Crystal record: NbWS2Te2 (R3m)

This crystal was built from WSTe (R3m; itself made from WS2 by substitution) by making a 1 + 1 superlattice of W and Nb (0001) planes (on the ordered crystal's own axes).

Method
We optimised the atoms and lattice with plane-wave PBE+D3(BJ) in VASP, keeping the symmetry.

Computing times, on virtual CPUs of a shared server
Method | k-points | One run
PBE+D3(BJ) (VASP) | 12×12×12 | 4.3 min on 2 CPUs
r2SCAN+rVV10 (VASP) | 12×12×12 | 7.1 min on 4 CPUs
One run is the wall time to compute the 6-atom cell from scratch, at fixed geometry with those k-points, plus any analysis of its bands, orbitals and charges, which differs between methods.

The density of states is a broadened average over interpolated bands, and can be 20% or more from the value at the Fermi level itself. The orbitals' densities at the program's own Fermi level add up to more than the PBE+D3(BJ) density of states. Two such values in three are over 10% too low, and some by half. The formation energy's elemental references include the S8 molecule.

Properties
Property | PBE+D3(BJ)
Formation energy (eV/atom) | −0.617
Volume per atom (Å³) | 20.88
Density of states within 0.4 eV of E_F (states/eV per atom) | 0.45

It has no band gap in PBE+D3(BJ), and the states at the Fermi level are mainly Nb d.

Structure
The crystal is trigonal (R3m). Its primitive cell in JSON:
{"lattice_angstrom": [[3.3974, 0.0, 0.0], [-1.6987, 2.9422, 0.0], [1.6987, -0.9807, 12.5308]], "species": ["S", "S", "Te", "Te", "Nb", "W"], "fractional": [[0.6228, 0.3772, 0.1316], [0.1253, 0.8747, 0.624], [0.2142, 0.7858, 0.3575], [0.7144, 0.2856, 0.857], [0.9952, 0.0048, 0.0145], [0.4969, 0.5031, 0.5094]]}